Crystal record: K2CuPCl6 (Fm-3m)

K2CuPCl6 was built from K2CuSbBr6 (Fm-3m) by replacing Br by Cl, then replacing Sb by P.

We optimised the atoms and lattice with plane-wave PBEsol in GPAW, keeping the symmetry. For comparison we relaxed it with the machine-learned potential SevenNet-l3i5.

Computing times, on virtual CPUs of a shared server
Method | k-points | One run
PBEsol (GPAW) | 4×4×4 | 83 s on 2 CPUs
SevenNet-l3i5 | n/a | under 1 s on 1 CPU
One run is the wall time to compute the 10-atom cell from scratch, at fixed geometry with those k-points, plus any analysis of its bands, orbitals and charges, which differs between methods.

A machine-learned potential finds that this structure, once disturbed, distorts and gains at least 68 meV per atom. The formation energy's elemental references include orthorhombic P.

The crystal is cubic, Fm-3m (No. 225), with a = 9.693 Å. Its sites are K 8c (1/4, 1/4, 1/4); Cu 4a (0, 0, 0); Cl 24e (0, 0, 0.251); P 4b (0, 0, 1/2). Cu has 6 Cl at 2.43 Å; P has 6 Cl at 2.41 Å.

Band gap (eV): PBEsol gives 0.13
Formation energy (eV/atom): PBEsol gives −1.147, SevenNet-l3i5 gives −1.062
Volume per atom (Å³): PBEsol gives 22.77, SevenNet-l3i5 gives 24.51
Bulk modulus (GPa): PBEsol gives 41, SevenNet-l3i5 gives 31
Shear modulus (GPa): PBEsol gives 16, SevenNet-l3i5 gives 5
Debye temperature from elasticity (K): PBEsol gives 285, SevenNet-l3i5 gives 157
Highest TO phonon at Γ (cm⁻¹): PBEsol gives 283, SevenNet-l3i5 gives 274

At 0 K, PBEsol finds it unstable, with imaginary vibration at the zone centre (down to 29i cm⁻¹).